Relaxed structures: Sc3C2

Hydrostatic pressure was applied to Sc3C2. The atoms and the lattice relaxed at each pressure.

Sc3C2 (P-3m1), relaxed in r2SCAN+rVV10 (our DFT code):
{"group": "P-3m1", "cell": {"a": 3.36, "c": 8.428}, "sites": [["C", "2d", "1/3", "2/3", 0.828], ["Sc", "1a", 0, 0, 0], ["Sc", "2d", "1/3", "2/3", 0.2936]]}

Sc3C2 (P-3m1), relaxed in MS1 (VASP):
{"group": "P-3m1", "cell": {"a": 3.396, "c": 8.494}, "sites": [["C", "2d", "1/3", "2/3", 0.8287], ["Sc", "1a", 0, 0, 0], ["Sc", "2d", "1/3", "2/3", 0.2924]]}

Sc3C2 (P-3m1), relaxed in rev-vdW-DF2 (CP2K):
{"group": "P-3m1", "cell": {"a": 3.349, "c": 8.336}, "sites": [["C", "2d", "1/3", "2/3", 0.8268], ["Sc", "1a", 0, 0, 0], ["Sc", "2d", "1/3", "2/3", 0.2975]]}

Sc3C2 (P-3m1), at 5 GPa, relaxed in r2SCAN (our DFT code):
{"group": "P-3m1", "cell": {"a": 3.323, "c": 8.156}, "sites": [["C", "2d", "1/3", "2/3", 0.824], ["Sc", "1a", 0, 0, 0], ["Sc", "2d", "1/3", "2/3", 0.3021]]}

Sc3C2 (P-3m1), at 5 GPa, relaxed in PBEsol (our DFT code):
{"group": "P-3m1", "cell": {"a": 3.291, "c": 7.996}, "sites": [["C", "2d", "1/3", "2/3", 0.8225], ["Sc", "1a", 0, 0, 0], ["Sc", "2d", "1/3", "2/3", 0.3075]]}

Sc3C2 (P-3m1), at 5 GPa, relaxed in LDA (GPAW):
{"group": "P-3m1", "cell": {"a": 3.264, "c": 7.842}, "sites": [["C", "2d", "1/3", "2/3", 0.8207], ["Sc", "1a", 0, 0, 0], ["Sc", "2d", "1/3", "2/3", 0.311]]}

Sc3C2 (P-3m1), at 5 GPa, relaxed in r2SCAN+rVV10 (our DFT code):
{"group": "P-3m1", "cell": {"a": 3.318, "c": 8.106}, "sites": [["C", "2d", "1/3", "2/3", 0.8234], ["Sc", "1a", 0, 0, 0], ["Sc", "2d", "1/3", "2/3", 0.3038]]}

Sc3C2 (P-3m1), at 5 GPa, relaxed in MS1 (VASP):
{"group": "P-3m1", "cell": {"a": 3.353, "c": 8.097}, "sites": [["C", "2d", "1/3", "2/3", 0.8228], ["Sc", "1a", 0, 0, 0], ["Sc", "2d", "1/3", "2/3", 0.3057]]}

Sc3C2 (P-3m1), at 5 GPa, relaxed in HSE06 (our DFT code):
{"group": "P-3m1", "cell": {"a": 3.322, "c": 8.209}, "sites": [["C", "2d", "1/3", "2/3", 0.8251], ["Sc", "1a", 0, 0, 0], ["Sc", "2d", "1/3", "2/3", 0.2981]]}

Sc3C2 (P-3m1), at 10 GPa, relaxed in r2SCAN (our DFT code):
{"group": "P-3m1", "cell": {"a": 3.403, "c": 6.862}, "sites": [["C", "2d", "1/3", "2/3", 0.7951], ["Sc", "1a", 0, 0, 0], ["Sc", "2d", "1/3", "2/3", 0.3417]]}

Sc3C2 (P-3m1), at 10 GPa, relaxed in PBEsol (our DFT code):
{"group": "P-3m1", "cell": {"a": 3.374, "c": 6.787}, "sites": [["C", "2d", "1/3", "2/3", 0.7946], ["Sc", "1a", 0, 0, 0], ["Sc", "2d", "1/3", "2/3", 0.343]]}

Sc3C2 (P-3m1), at 10 GPa, relaxed in LDA (GPAW):
{"group": "P-3m1", "cell": {"a": 3.353, "c": 6.653}, "sites": [["C", "2d", "1/3", "2/3", 0.7921], ["Sc", "1a", 0, 0, 0], ["Sc", "2d", "1/3", "2/3", 0.3453]]}

Sc3C2 (P-3m1), at 10 GPa, relaxed in r2SCAN+rVV10 (our DFT code):
{"group": "P-3m1", "cell": {"a": 3.4, "c": 6.822}, "sites": [["C", "2d", "1/3", "2/3", 0.7944], ["Sc", "1a", 0, 0, 0], ["Sc", "2d", "1/3", "2/3", 0.3427]]}

Sc3C2 (P-3m1), at 10 GPa, relaxed in MS1 (VASP):
{"group": "P-3m1", "cell": {"a": 3.412, "c": 6.989}, "sites": [["C", "2d", "1/3", "2/3", 0.799], ["Sc", "1a", 0, 0, 0], ["Sc", "2d", "1/3", "2/3", 0.3393]]}

Sc3C2 (P-3m1), at 10 GPa, relaxed in HSE06 (our DFT code):
{"group": "P-3m1", "cell": {"a": 3.399, "c": 6.871}, "sites": [["C", "2d", "1/3", "2/3", 0.7952], ["Sc", "1a", 0, 0, 0], ["Sc", "2d", "1/3", "2/3", 0.3402]]}

Sc3C2 (P-3m1), at 15 GPa, relaxed in r2SCAN (our DFT code):
{"group": "P-3m1", "cell": {"a": 3.386, "c": 6.688}, "sites": [["C", "2d", "1/3", "2/3", 0.7919], ["Sc", "1a", 0, 0, 0], ["Sc", "2d", "1/3", "2/3", 0.3456]]}

Sc3C2 (P-3m1), at 15 GPa, relaxed in PBEsol (our DFT code):
{"group": "P-3m1", "cell": {"a": 3.357, "c": 6.626}, "sites": [["C", "2d", "1/3", "2/3", 0.7919], ["Sc", "1a", 0, 0, 0], ["Sc", "2d", "1/3", "2/3", 0.3466]]}

Sc3C2 (P-3m1), at 15 GPa, relaxed in LDA (GPAW):
{"group": "P-3m1", "cell": {"a": 3.335, "c": 6.515}, "sites": [["C", "2d", "1/3", "2/3", 0.79], ["Sc", "1a", 0, 0, 0], ["Sc", "2d", "1/3", "2/3", 0.3484]]}

Sc3C2 (P-3m1), at 15 GPa, relaxed in r2SCAN+rVV10 (our DFT code):
{"group": "P-3m1", "cell": {"a": 3.383, "c": 6.658}, "sites": [["C", "2d", "1/3", "2/3", 0.7915], ["Sc", "1a", 0, 0, 0], ["Sc", "2d", "1/3", "2/3", 0.3463]]}

Sc3C2 (P-3m1), at 15 GPa, relaxed in MS1 (VASP):
{"group": "P-3m1", "cell": {"a": 3.399, "c": 6.776}, "sites": [["C", "2d", "1/3", "2/3", 0.7946], ["Sc", "1a", 0, 0, 0], ["Sc", "2d", "1/3", "2/3", 0.3441]]}

Sc3C2 (P-3m1), at 15 GPa, relaxed in HSE06 (our DFT code):
{"group": "P-3m1", "cell": {"a": 3.381, "c": 6.712}, "sites": [["C", "2d", "1/3", "2/3", 0.7924], ["Sc", "1a", 0, 0, 0], ["Sc", "2d", "1/3", "2/3", 0.3437]]}

Sc3C2 (P-3m1), at 15 GPa, relaxed in rev-vdW-DF2 (CP2K):
{"group": "P-3m1", "cell": {"a": 3.37, "c": 6.66}, "sites": [["C", "2d", "1/3", "2/3", 0.7924], ["Sc", "1a", 0, 0, 0], ["Sc", "2d", "1/3", "2/3", 0.3465]]}
